Orthorhombic PrCoInSn3 from first principles

The starting structure is that of LuNiSn4 (Cmmm), with Lu replaced by Pr, Ni replaced by Co, and the Sn on one of its sites replaced by In.

VASP relaxed the atoms and the lattice in PBE, with PBE PAW potentials (Co, In_d, Sn_d, Pr_3), a 520 eV cutoff, Gaussian smearing of 0.1 eV and 6×6×6 k-points along the computed cell's own vectors. The spins are collinear and spin–orbit coupling is left out, so no moment has an orbital part. An atom's moment is the part within a sphere round it, so the atoms' moments needn't add up to the cell's.

Computing times, on virtual CPUs of a shared Intel Xeon server
Method | k-points | Work | Runs | Total CPU time
PBE (VASP) | 6×6×6 | 1 cell of 12 atoms, relaxed | 6 | 14 h
A total includes any relaxation, mostly from another method's geometry, and further runs for band edges, spin states, other properties or references, whose cells and meshes can differ.

A machine-learned potential finds that the relaxed structure, once disturbed, distorts and gains about 13 meV per atom or more. The 4f electrons of Pr are frozen in the core, as in Pr³⁺, so no computed moment includes theirs. By Hund's rules the free ion has 3.2 μB, from spin and orbit together, and a crystal's field can lower that. The PBE formation energy is against the pure elements, each relaxed by the same method, and has no fitted corrections. In a test on known compounds, such values lay typically 0.05 eV per atom from measured enthalpies, and over 0.18 in one case of ten. It doesn't show whether the crystal is stable against other compounds.

The crystal is orthorhombic (Cmmm). Its 12-atom cell in POSCAR format:
PrCoInSn3
1.0
4.4661 0 0
0 0 4.4424
2.2331 -14.8235 0
Co In Sn Pr
2 2 6 2
Direct
0.0466 0.5 0.9068
0.9534 0.5 0.0932
0.6038 0.5 0.7923
0.3962 0.5 0.2077
0.5 0.5 0
0 0 0
0.2156 0.5 0.5688
0.7844 0.5 0.4312
0.1051 0 0.7898
0.8949 0 0.2102
0.3079 0 0.3842
0.6921 0 0.6158

Spin moments in μB, without the 4f electrons of Pr, in the same order of atoms:
PBE: 0.00 0.00 0.00 0.00 0.00 0.00 0.00 0.00 0.00 0.00 0.00 0.00

Net spin moment of the 12-atom cell, without the 4f electrons of Pr: PBE gives 0.00 μB
Formation energy: PBE gives −0.295 eV/atom
Volume: PBE gives 24.51 Å³ per atom

In PBE the state given has no atom with a moment of 0.1 μB or more, and no gap or one of under 0.1 eV. Its spins started with sizes of 2.5 μB on Co. The crystal was first relaxed from a start with parallel spins, and two other patterns of signs were then tried at that geometry. Both ended with much the same moments as the first. An order that wasn't tried may lie lower. The relaxation kept the symmetry of the atoms and their starting spins. Any distortions of under 0.02 Å were then averaged out.